Orthorhombic NaSrNi2F7 from first principles

The starting structure is that of NaSrMg2F7 (Imma), with Mg replaced by Ni.

Method
VASP relaxed the atoms and the lattice in PBE+U, with PBE PAW potentials (F, Na_pv, Ni_pv, Sr_sv), a 520 eV cutoff, Gaussian smearing of 0.05 eV, U = 6.2 eV on Ni d and 4×4×4 k-points along the computed cell's own vectors. r2SCAN was run once at that geometry, with no U, from the same starting spins. The spins are collinear and spin–orbit coupling is left out, so no moment has an orbital part. An atom's moment is the part within a sphere round it, so the atoms' moments needn't add up to the cell's. In a test, such moments on V to Ni lay typically 0.2 to 0.4 μB from measured ordered moments. In a test, a search of spin orders like the one below ended with antiparallel spins for three in four known antiferromagnets, and with parallel ones for seven in eight ferromagnets.

Computing times, on virtual CPUs of a shared server
Method | k-points | Work | Runs | Total CPU time
PBE+U (VASP) | 4×4×4 | 1 cell of 22 atoms, relaxed | 6 | 7.1 h
r2SCAN (VASP) | 4×4×4 | 1 cell of 22 atoms, fixed geometry | 1 | 2.2 h
A total includes any relaxation, mostly from another method's geometry, and further runs for band edges, spin states, other properties or references, whose cells and meshes can differ.

The PBE+U formation energy is against the pure elements, each relaxed by the same method but with no U on Ni. It includes the fitted corrections of Wang et al. (2021) that the Materials Project uses: −0.462 eV for each F and −2.541 eV for each Ni. In a test on known compounds, such values lay typically 0.05 eV per atom from measured enthalpies, and over 0.18 in one case of ten. It doesn't show whether the crystal is stable against other compounds.

Structure
The crystal is orthorhombic, Imma (No. 74), with a = 7.379 Å, b = 7.617 Å, c = 10.531 Å. These and the sites are of the conventional cell, and the computed one has 22 atoms.

Element | Site | Position | Spin moment in PBE+U (μB) | Spin moment in r2SCAN (μB)
F | 4e | 0, 3/4, 0.1329 | 0.00 | 0.00
F | 4e | 0, 1/4, 0.1679 | 0.04 | 0.06
F | 4e | 0, 1/4, 0.5711 | −0.04 | −0.07
F | 16j | 0.2953, 0.0528, 0.1243 | 0.00 | 0.00
Na | 4d | 1/4, 1/4, 3/4 | 0.00 | 0.00
Ni | 4c | 1/4, 1/4, 1/4 | 1.84 | 1.76
Ni | 4b | 0, 0, 1/2 | −1.84 | −1.76
Sr | 4a | 0, 0, 0 | 0.00 | 0.00

Results
Net spin moment of the 22-atom cell: PBE+U gives 0.00 μB, r2SCAN gives 0.00 μB
Formation energy: PBE+U gives −2.987 eV/atom
Volume: PBE+U gives 13.45 Å³ per atom

In PBE+U the state given has antiparallel spins that cancel, and a gap at the computed k-points. Its spins started with sizes of 3 μB on Ni. The crystal was first relaxed from a start with parallel spins, and two other patterns of signs were then tried at that geometry. The lower lay 8 meV per atom of Ni below the first state, so it was relaxed in its turn and is the one given. The first had parallel spins, with a net moment of 8.00 μB for this cell. So small a difference leaves the true order open. The relaxation kept the symmetry of the atoms and their starting spins. Any distortions of under 0.02 Å were then averaged out.